Relaxed structures: Cu4In3AlO8

A uniaxial stress strained Cu4In3AlO8 along [001]. Positive strain is tensile. Indices refer to the conventional cell of the ordered crystal (P2/m). The atoms and the rest of the lattice relaxed, so that the only stress is the imposed one.

Cu4In3AlO8 (P2/m), -1% uniaxial strain along [001], relaxed in r2SCAN (VASP):
{"group": "P2/m", "cell": {"a": 5.574, "b": 3.193, "c": 11.556, "beta": 97.78}, "sites": [["Al", "1d", 0.5, 0, 0], ["Cu", "2m", 0.2744, 0, 0.2436], ["Cu", "2n", 0.2722, 0.5, 0.7565], ["In", "1b", 0, 0.5, 0], ["In", "1c", 0, 0, 0.5], ["In", "1h", 0.5, 0.5, 0.5], ["O", "2m", 0.2267, 0, 0.0829], ["O", "2m", 0.3056, 0, 0.4035], ["O", "2n", 0.1949, 0.5, 0.5967], ["O", "2n", 0.3365, 0.5, 0.916]]}

Cu4In3AlO8 (P2/m), -1% uniaxial strain along [001], relaxed in PBEsol (VASP):
{"group": "P2/m", "cell": {"a": 5.576, "b": 3.193, "c": 11.516, "beta": 97.94}, "sites": [["Al", "1d", 0.5, 0, 0], ["Cu", "2m", 0.2755, 0, 0.2437], ["Cu", "2n", 0.2733, 0.5, 0.7564], ["In", "1b", 0, 0.5, 0], ["In", "1c", 0, 0, 0.5], ["In", "1h", 0.5, 0.5, 0.5], ["O", "2m", 0.2267, 0, 0.0834], ["O", "2m", 0.305, 0, 0.4031], ["O", "2n", 0.1956, 0.5, 0.597], ["O", "2n", 0.336, 0.5, 0.9158]]}

Cu4In3AlO8 (P2/m), -0.5% uniaxial strain along [001], relaxed in r2SCAN (VASP):
{"group": "P2/m", "cell": {"a": 5.567, "b": 3.188, "c": 11.614, "beta": 98.29}, "sites": [["Al", "1d", 0.5, 0, 0], ["Cu", "2m", 0.2747, 0, 0.2436], ["Cu", "2n", 0.2723, 0.5, 0.7565], ["In", "1b", 0, 0.5, 0], ["In", "1c", 0, 0, 0.5], ["In", "1h", 0.5, 0.5, 0.5], ["O", "2m", 0.2284, 0, 0.0832], ["O", "2m", 0.3037, 0, 0.4032], ["O", "2n", 0.1969, 0.5, 0.5968], ["O", "2n", 0.3346, 0.5, 0.9159]]}

Cu4In3AlO8 (P2/m), -0.5% uniaxial strain along [001], relaxed in PBEsol (VASP):
{"group": "P2/m", "cell": {"a": 5.57, "b": 3.188, "c": 11.574, "beta": 98.38}, "sites": [["Al", "1d", 0.5, 0, 0], ["Cu", "2m", 0.2765, 0, 0.2438], ["Cu", "2n", 0.2743, 0.5, 0.7565], ["In", "1b", 0, 0.5, 0], ["In", "1c", 0, 0, 0.5], ["In", "1h", 0.5, 0.5, 0.5], ["O", "2m", 0.2282, 0, 0.0837], ["O", "2m", 0.3034, 0, 0.4028], ["O", "2n", 0.1973, 0.5, 0.5971], ["O", "2n", 0.3344, 0.5, 0.9157]]}

Cu4In3AlO8 (P2/m), +0.5% uniaxial strain along [001], relaxed in r2SCAN (VASP):
{"group": "P2/m", "cell": {"a": 5.553, "b": 3.178, "c": 11.73, "beta": 99.15}, "sites": [["Al", "1d", 0.5, 0, 0], ["Cu", "2m", 0.2748, 0, 0.2437], ["Cu", "2n", 0.2726, 0.5, 0.7568], ["In", "1b", 0, 0.5, 0], ["In", "1c", 0, 0, 0.5], ["In", "1h", 0.5, 0.5, 0.5], ["O", "2m", 0.2312, 0, 0.0838], ["O", "2m", 0.3006, 0, 0.4025], ["O", "2n", 0.2003, 0.5, 0.5972], ["O", "2n", 0.3316, 0.5, 0.9158]]}

Cu4In3AlO8 (P2/m), +0.5% uniaxial strain along [001], relaxed in PBEsol (VASP):
{"group": "P2/m", "cell": {"a": 5.555, "b": 3.177, "c": 11.691, "beta": 99.22}, "sites": [["Al", "1d", 0.5, 0, 0], ["Cu", "2m", 0.2771, 0, 0.244], ["Cu", "2n", 0.2747, 0.5, 0.7567], ["In", "1b", 0, 0.5, 0], ["In", "1c", 0, 0, 0.5], ["In", "1h", 0.5, 0.5, 0.5], ["O", "2m", 0.2311, 0, 0.0844], ["O", "2m", 0.3004, 0, 0.4022], ["O", "2n", 0.2007, 0.5, 0.5976], ["O", "2n", 0.3314, 0.5, 0.9155]]}

Cu4In3AlO8 (P2/m), +1% uniaxial strain along [001], relaxed in r2SCAN (VASP):
{"group": "P2/m", "cell": {"a": 5.547, "b": 3.174, "c": 11.789, "beta": 99.56}, "sites": [["Al", "1d", 0.5, 0, 0], ["Cu", "2m", 0.2749, 0, 0.2438], ["Cu", "2n", 0.2728, 0.5, 0.7568], ["In", "1b", 0, 0.5, 0], ["In", "1c", 0, 0, 0.5], ["In", "1h", 0.5, 0.5, 0.5], ["O", "2m", 0.2326, 0, 0.0841], ["O", "2m", 0.2991, 0, 0.4023], ["O", "2n", 0.2019, 0.5, 0.5974], ["O", "2n", 0.3302, 0.5, 0.9157]]}

Cu4In3AlO8 (P2/m), +1% uniaxial strain along [001], relaxed in PBEsol (VASP):
{"group": "P2/m", "cell": {"a": 5.547, "b": 3.172, "c": 11.749, "beta": 99.62}, "sites": [["Al", "1d", 0.5, 0, 0], ["Cu", "2m", 0.2776, 0, 0.244], ["Cu", "2n", 0.2751, 0.5, 0.7567], ["In", "1b", 0, 0.5, 0], ["In", "1c", 0, 0, 0.5], ["In", "1h", 0.5, 0.5, 0.5], ["O", "2m", 0.2325, 0, 0.0847], ["O", "2m", 0.2989, 0, 0.4019], ["O", "2n", 0.2022, 0.5, 0.5978], ["O", "2n", 0.33, 0.5, 0.9154]]}

Cu4In3AlO8 (P2/m), +1% uniaxial strain along [001], other dimensions held, relaxed in r2SCAN (VASP):
{"group": "P2/m", "cell": {"a": 5.562, "b": 3.183, "c": 11.789, "beta": 98.82}, "sites": [["Al", "1d", 0.5, 0, 0], ["Cu", "2m", 0.2751, 0, 0.2437], ["Cu", "2n", 0.2729, 0.5, 0.7567], ["In", "1b", 0, 0.5, 0], ["In", "1c", 0, 0, 0.5], ["In", "1h", 0.5, 0.5, 0.5], ["O", "2m", 0.2305, 0, 0.0839], ["O", "2m", 0.3016, 0, 0.4025], ["O", "2n", 0.1995, 0.5, 0.5973], ["O", "2n", 0.3322, 0.5, 0.9157]]}

Cu4In3AlO8 (P2/m), +1% uniaxial strain along [001], other dimensions held, relaxed in PBEsol (VASP):
{"group": "P2/m", "cell": {"a": 5.563, "b": 3.182, "c": 11.749, "beta": 98.89}, "sites": [["Al", "1d", 0.5, 0, 0], ["Cu", "2m", 0.2778, 0, 0.244], ["Cu", "2n", 0.2753, 0.5, 0.7566], ["In", "1b", 0, 0.5, 0], ["In", "1c", 0, 0, 0.5], ["In", "1h", 0.5, 0.5, 0.5], ["O", "2m", 0.2304, 0, 0.0846], ["O", "2m", 0.3015, 0, 0.4022], ["O", "2n", 0.1999, 0.5, 0.5977], ["O", "2n", 0.332, 0.5, 0.9154]]}
